Relaxed structures: LaCu2Ga3

In LaCu2Ga3, every Cu atom was replaced by Zn or Pd. Each began in the structure of LaCu2Ga3, and the atoms and the lattice relaxed within its symmetry.

LaCu2Ga3 (P6/mmm), relaxed in BLYP (Quantum ESPRESSO):
{"group": "P6/mmm", "cell": {"a": 5.603, "c": 4.198}, "sites": [["Cu", "2c", "1/3", "2/3", 0], ["Ga", "3g", 0, 0.5, 0.5], ["La", "1a", 0, 0, 0]]}

LaCu2Ga3 (P6/mmm), relaxed in LAK (VASP):
{"group": "P6/mmm", "cell": {"a": 5.498, "c": 4.167}, "sites": [["Cu", "2c", "1/3", "2/3", 0], ["Ga", "3g", 0, 0.5, 0.5], ["La", "1a", 0, 0, 0]]}

LaCu2Ga3 (P6/mmm), relaxed in OFR2 (VASP):
{"group": "P6/mmm", "cell": {"a": 5.365, "c": 4.052}, "sites": [["Cu", "2c", "1/3", "2/3", 0], ["Ga", "3g", 0, 0.5, 0.5], ["La", "1a", 0, 0, 0]]}

LaZn2Ga3 (P6/mmm), relaxed in PBEsol (our DFT code):
{"group": "P6/mmm", "cell": {"a": 5.577, "c": 4.111}, "sites": [["Ga", "3g", 0, 0.5, 0.5], ["La", "1a", 0, 0, 0], ["Zn", "2c", "1/3", "2/3", 0]]}

LaZn2Ga3 (P6/mmm), relaxed in BLYP (Quantum ESPRESSO):
{"group": "P6/mmm", "cell": {"a": 5.877, "c": 4.237}, "sites": [["Ga", "3g", 0, 0.5, 0.5], ["La", "1a", 0, 0, 0], ["Zn", "2c", "1/3", "2/3", 0]]}

LaZn2Ga3 (P6/mmm), relaxed in LAK (VASP):
{"group": "P6/mmm", "cell": {"a": 5.709, "c": 4.199}, "sites": [["Ga", "3g", 0, 0.5, 0.5], ["La", "1a", 0, 0, 0], ["Zn", "2c", "1/3", "2/3", 0]]}

LaZn2Ga3 (P6/mmm), relaxed in OFR2 (VASP):
{"group": "P6/mmm", "cell": {"a": 5.579, "c": 4.095}, "sites": [["Ga", "3g", 0, 0.5, 0.5], ["La", "1a", 0, 0, 0], ["Zn", "2c", "1/3", "2/3", 0]]}

LaZn2Ga3 (P6/mmm), relaxed in HSE06 (our DFT code):
{"group": "P6/mmm", "cell": {"a": 5.654, "c": 4.199}, "sites": [["Ga", "3g", 0, 0.5, 0.5], ["La", "1a", 0, 0, 0], ["Zn", "2c", "1/3", "2/3", 0]]}

LaPd2Ga3 (P6/mmm), relaxed in BLYP (Quantum ESPRESSO):
{"group": "P6/mmm", "cell": {"a": 5.594, "c": 4.426}, "sites": [["Ga", "3g", 0, 0.5, 0.5], ["La", "1a", 0, 0, 0], ["Pd", "2c", "1/3", "2/3", 0]]}

LaPd2Ga3 (P6/mmm), relaxed in LAK (VASP):
{"group": "P6/mmm", "cell": {"a": 5.524, "c": 4.406}, "sites": [["Ga", "3g", 0, 0.5, 0.5], ["La", "1a", 0, 0, 0], ["Pd", "2c", "1/3", "2/3", 0]]}

LaPd2Ga3 (P6/mmm), relaxed in OFR2 (VASP):
{"group": "P6/mmm", "cell": {"a": 5.386, "c": 4.272}, "sites": [["Ga", "3g", 0, 0.5, 0.5], ["La", "1a", 0, 0, 0], ["Pd", "2c", "1/3", "2/3", 0]]}

LaPd2Ga3 (P6/mmm), relaxed in HSE06 (our DFT code):
{"group": "P6/mmm", "cell": {"a": 5.458, "c": 4.287}, "sites": [["Ga", "3g", 0, 0.5, 0.5], ["La", "1a", 0, 0, 0], ["Pd", "2c", "1/3", "2/3", 0]]}

LaPd2Ga3 (P6/mmm), held on the lattice of LaCu2Ga3, relaxed in r2SCAN (our DFT code):
{"group": "P6/mmm", "cell": {"a": 5.414, "c": 4.085}, "sites": [["Ga", "3g", 0, 0.5, 0.5], ["La", "1a", 0, 0, 0], ["Pd", "2c", "1/3", "2/3", 0]]}

LaPd2Ga3 (P6/mmm), held on the lattice of LaCu2Ga3, relaxed in PBEsol (our DFT code):
{"group": "P6/mmm", "cell": {"a": 5.372, "c": 4.057}, "sites": [["Ga", "3g", 0, 0.5, 0.5], ["La", "1a", 0, 0, 0], ["Pd", "2c", "1/3", "2/3", 0]]}

LaPd2Ga3 (P6/mmm), held on the lattice of LaCu2Ga3, relaxed in BLYP (Quantum ESPRESSO):
{"group": "P6/mmm", "cell": {"a": 5.603, "c": 4.198}, "sites": [["Ga", "3g", 0, 0.5, 0.5], ["La", "1a", 0, 0, 0], ["Pd", "2c", "1/3", "2/3", 0]]}

LaPd2Ga3 (P6/mmm), held on the lattice of LaCu2Ga3, relaxed in LAK (VASP):
{"group": "P6/mmm", "cell": {"a": 5.497, "c": 4.167}, "sites": [["Ga", "3g", 0, 0.5, 0.5], ["La", "1a", 0, 0, 0], ["Pd", "2c", "1/3", "2/3", 0]]}

LaPd2Ga3 (P6/mmm), held on the lattice of LaCu2Ga3, relaxed in OFR2 (VASP):
{"group": "P6/mmm", "cell": {"a": 5.365, "c": 4.052}, "sites": [["Ga", "3g", 0, 0.5, 0.5], ["La", "1a", 0, 0, 0], ["Pd", "2c", "1/3", "2/3", 0]]}

LaPd2Ga3 (P6/mmm), held on the lattice of LaCu2Ga3, relaxed in HSE06 (our DFT code):
{"group": "P6/mmm", "cell": {"a": 5.428, "c": 4.143}, "sites": [["Ga", "3g", 0, 0.5, 0.5], ["La", "1a", 0, 0, 0], ["Pd", "2c", "1/3", "2/3", 0]]}
